Relaxed structures: Ge5SiN8

In Ge5SiN8, one Ge atom in 10 (site 1 of 5) was replaced by Ga or Bi. All runs used one cell of 28 atoms, in which the atoms and the lattice relaxed.

Ga substituting for Ge (site 1 of 5) in Ge5SiN8 (Pm), 1 in 10, spin-polarized, relaxed in r2SCAN (VASP):
28
Lattice="0 -6.0989 0 7.9856 0 0.0128 -3.9818 3.0495 6.9706" pbc="T T T"
N 2.544 -4.541 0.177
N 2.544 -1.558 0.177
Ge 2.536 -3.049 1.182
Ga 2.552 0 1.207
Ge 5.662 -3.049 1.641
Ge 5.677 0 1.656
N 6.539 -4.564 2.133
N 6.539 -1.535 2.133
N 1.098 -3.049 2.334
N 3.97 -3.049 2.386
N 1.067 0 2.368
N 4.019 0 2.423
Ge 0.244 -4.579 2.836
Ge 0.244 -1.52 2.836
Si 3.764 -3.049 4.129
Si 3.775 0 4.132
N 2.978 -1.525 4.604
N 2.978 1.525 4.604
N -0.005 -1.549 4.666
N -0.005 1.549 4.666
N -2.636 -3.049 4.843
N -2.631 0 4.843
Ge -1.733 -1.519 5.366
Ge -1.733 1.519 5.366
Ge 1.499 -1.529 5.756
Ge 1.499 1.529 5.756
N 1.537 -3.049 6.778
N 1.53 0 6.766

Ga substituting for Ge (site 1 of 5) in Ge5SiN8 (Pm), 1 in 10, spin-polarized, relaxed in PBEsol (VASP) (doubtful):
28
Lattice="0 -6.0989 0 7.9825 0 0.0136 -3.9795 3.0494 6.9717" pbc="T T T"
N 2.549 -4.544 0.166
N 2.549 -1.555 0.166
Ge 2.545 -3.049 1.17
Ga 2.564 0 1.195
Ge 5.668 -3.049 1.655
Ge 5.678 0 1.671
N 6.547 -4.565 2.146
N 6.547 -1.534 2.146
N 1.115 -3.049 2.338
N 3.97 -3.049 2.382
N 1.089 0 2.37
N 4.015 0 2.416
Ge 0.26 -4.579 2.84
Ge 0.26 -1.52 2.84
Si 3.745 -3.049 4.126
Si 3.756 0 4.125
N 2.959 -1.525 4.607
N 2.959 1.525 4.607
N -0.006 -1.549 4.667
N -0.006 1.549 4.667
N -2.643 -3.049 4.837
N -2.638 0 4.837
Ge -1.737 -1.519 5.353
Ge -1.737 1.519 5.353
Ge 1.487 -1.529 5.77
Ge 1.487 1.529 5.77
N 1.535 -3.049 6.793
N 1.526 0 6.781

Bi substituting for Ge (site 1 of 5) in Ge5SiN8 (Pm), 1 in 10, spin-polarized, relaxed in r2SCAN (VASP):
28
Lattice="0 -6.2046 0 7.9586 0 0.1268 -3.8698 3.1023 7.0236" pbc="T T T"
N 2.087 -4.474 0.133
N 2.087 -1.73 0.133
Ge 2.486 -3.102 1.241
Bi 2.74 0 1.156
Ge 5.731 -3.102 1.719
Ge 5.862 0 1.775
N 6.686 -4.616 2.179
N 6.686 -1.589 2.179
N 3.992 -3.102 2.4
N 1.236 -3.102 2.587
N 1.154 0 2.595
N 4.273 0 2.65
Ge 0.323 -4.639 2.989
Ge 0.323 -1.566 2.989
Si 3.787 -3.102 4.173
Si 3.834 0 4.283
N 3.043 -1.554 4.723
N 3.043 1.554 4.723
N -2.564 -3.102 4.78
N 0.05 -1.582 4.808
N -2.534 0 4.805
N 0.05 1.582 4.808
Ge -1.703 -1.532 5.343
Ge -1.703 1.532 5.343
Ge 1.563 -1.555 5.875
Ge 1.563 1.555 5.875
N 1.568 -3.102 6.947
N 1.582 0 6.893

Bi substituting for Ge (site 1 of 5) in Ge5SiN8 (Pm), 1 in 10, spin-polarized, relaxed in PBEsol (VASP):
28
Lattice="0 -6.2097 0 7.929 0 0.123 -3.8587 3.1049 7.0221" pbc="T T T"
N 2.031 -4.457 0.129
N 2.031 -1.753 0.129
Bi 2.731 0 1.095
Ge 2.486 -3.105 1.24
Ge 5.728 -3.105 1.73
Ge 5.843 0 1.788
N 6.678 -4.624 2.185
N 6.678 -1.586 2.185
N 3.986 -3.105 2.394
N 1.266 -3.105 2.62
N 1.2 0 2.614
N 4.224 0 2.61
Ge 0.347 -4.647 2.999
Ge 0.347 -1.563 2.999
Si 3.753 -3.105 4.164
Si 3.79 0 4.255
N 3.022 -1.555 4.724
N -2.524 0 4.75
N 3.022 1.555 4.724
N -2.561 -3.105 4.774
N 0.049 -1.581 4.815
N 0.049 1.581 4.815
Ge -1.71 -1.528 5.33
Ge -1.71 1.528 5.33
Ge 1.554 -1.555 5.887
Ge 1.554 1.555 5.887
N 1.57 0 6.905
N 1.553 -3.105 6.957
